Relaxed structures: BiSb3Te6

Biaxial strain was applied to a sheet of BiSb3Te6 in its plane. Positive strain is tensile. Only the atoms relaxed in the strained cells.

A sheet of BiSb3Te6, +2% biaxial strain in its plane, relaxed in PBEsol (VASP):
10
Lattice="0 4.3448 0 -7.5385 0 0 0 0 20.4074" pbc="T T F"
Te -2.434 0 6.61
Te -6.364 2.172 6.573
Bi -5.032 0 8.277
Sb -1.239 2.172 8.282
Te -0.02 0 10.248
Te -3.752 2.172 10.267
Sb -6.281 2.172 12.144
Sb -2.52 0 12.207
Te -5.035 0 13.817
Te -1.246 2.172 13.831

A sheet of BiSb3Te6, +3% biaxial strain in its plane, relaxed in PBEsol (VASP):
10
Lattice="0 4.3874 0 -7.6124 0 0 0 0 20.4074" pbc="T T F"
Te -2.455 0 6.648
Te -6.43 2.194 6.611
Bi -5.082 0 8.295
Sb -1.249 2.194 8.301
Te -0.016 0 10.249
Te -3.793 2.194 10.265
Sb -6.341 2.194 12.125
Sb -2.546 0 12.188
Te -5.082 0 13.78
Te -1.261 2.194 13.791
